Relaxed structures: Mo3Co3Cu

In Mo3Co3Cu at 8 GPa, every Cu atom was replaced by Ru, Ag or Pt. Each began in the structure of Mo3Co3Cu, and the atoms and the lattice relaxed at 8 GPa within its symmetry.

Mo3Co3Ru (R3m), at 8 GPa, spin-polarized, relaxed in PBEsol:
{"group": "R3m", "cell": {"a": 2.615, "c": 44.787}, "sites": [["Co", "3a", 0, 0, 0.4263], ["Co", "3a", 0, 0, 0.5747], ["Co", "3a", 0, 0, 0.9985], ["Mo", "3a", 0, 0, 0.1395], ["Mo", "3a", 0, 0, 0.7125], ["Mo", "3a", 0, 0, 0.8615], ["Ru", "3a", 0, 0, 0.2869]]}

Mo3Co3Ag (R3m), at 8 GPa, spin-polarized, relaxed in PBEsol:
{"group": "R3m", "cell": {"a": 2.646, "c": 45.063}, "sites": [["Ag", "3a", 0, 0, 0.2867], ["Co", "3a", 0, 0, 0.0022], ["Co", "3a", 0, 0, 0.4268], ["Co", "3a", 0, 0, 0.5712], ["Mo", "3a", 0, 0, 0.1393], ["Mo", "3a", 0, 0, 0.7132], ["Mo", "3a", 0, 0, 0.8607]]}

Mo3Co3Pt (R3m), at 8 GPa, spin-polarized, relaxed in PBEsol:
{"group": "R3m", "cell": {"a": 2.64, "c": 44.85}, "sites": [["Co", "3a", 0, 0, 0.4274], ["Co", "3a", 0, 0, 0.5733], ["Co", "3a", 0, 0, 0.9993], ["Mo", "3a", 0, 0, 0.1389], ["Mo", "3a", 0, 0, 0.2872], ["Mo", "3a", 0, 0, 0.8607], ["Pt", "3a", 0, 0, 0.7133]]}
